Relaxed structures: NiCo2S4

One point defect at a time was put into NiCo2S4: S vacancy; Ni vacancy; S-on-Ni antisite. The perfect cell has 28 atoms. Its lattice was held, and the atoms relaxed.

A neutral S vacancy in NiCo2S4 (Fd-3m), 28-atom cell, relaxed in r2SCAN (VASP):
27
Lattice="0 4.6469 -4.6469 0 4.6469 4.6469 9.2937 0 0" pbc="T T T"
Ni 9.286 4.642 -4.642
S 3.585 5.714 -3.568
Co 3.383 3.517 -3.517
S 1.224 3.405 -3.405
S 8.014 5.868 -3.396
Ni 2.326 6.967 -2.32
Ni 7.122 2.158 -2.158
S 3.424 3.405 -1.281
S 5.898 5.905 -1.258
S 1.245 1.238 -1.238
Co 3.466 1.165 -1.165
Co 1.168 3.482 -1.162
Co 8.146 5.813 -1.166
S 8.014 8.043 -1.221
S 8.224 3.576 -1.067
S 1.087 5.725 -1.078
S 3.585 8.215 -1.067
S 5.703 1.038 -1.038
Ni 4.646 4.662 -0.015
S 1.089 3.562 1.085
S 8.224 5.713 1.07
Co 5.785 1.291 1.152
S 5.886 3.441 1.206
Co 8.13 3.471 1.176
Co 1.168 5.809 1.165
S 3.424 5.928 1.242
Co 5.785 3.494 3.356

A neutral Ni vacancy in NiCo2S4 (Fd-3m), 28-atom cell, relaxed in r2SCAN (VASP):
{"group": "P-4m2", "cell": {"a": 6.572, "c": 9.294}, "sites": [["Co", "4j", 0, 0.2541, 0.8732], ["Co", "4k", 0.2476, 0.5, 0.6262], ["Ni", "1d", 0, 0, 0.5], ["Ni", "2g", 0, 0.5, 0.2499], ["S", "4j", 0, 0.2331, 0.1152], ["S", "4j", 0, 0.2674, 0.6336], ["S", "4k", 0.229, 0.5, 0.8642], ["S", "4k", 0.2684, 0.5, 0.3832]]}

A neutral S-on-Ni antisite in NiCo2S4 (Fd-3m), 28-atom cell, relaxed in r2SCAN (VASP):
28
Lattice="0 4.6469 -4.6469 0 4.6469 4.6469 9.2937 0 0" pbc="T T T"
Ni 9.279 4.634 -4.633
S 3.684 5.612 -3.652
S 5.732 3.549 -3.547
Co 5.847 5.795 -3.474
S 1.214 3.386 -3.385
Co 3.456 3.434 -3.431
S 8.047 5.86 -3.378
Ni 6.958 2.315 -2.314
S 1.242 1.231 -1.23
Co 3.505 1.183 -1.181
S 3.369 3.391 -1.243
Co 1.103 3.461 -1.168
S 5.848 5.872 -1.223
S 8.047 8.027 -1.212
S 5.76 1.077 -1.075
S 8.164 3.542 -1.062
Co 8.056 5.766 -1.117
Co 5.847 8.123 -1.146
S 0.944 5.649 -1.001
S 3.685 8.301 -0.962
Ni 4.61 4.628 0.021
S 0.92 3.668 0.979
S 8.164 5.71 1.106
Co 8.061 3.461 1.187
Co 1.103 5.816 1.187
S 5.874 3.393 1.256
S 3.368 5.892 1.257
S 2.695 2.66 1.987
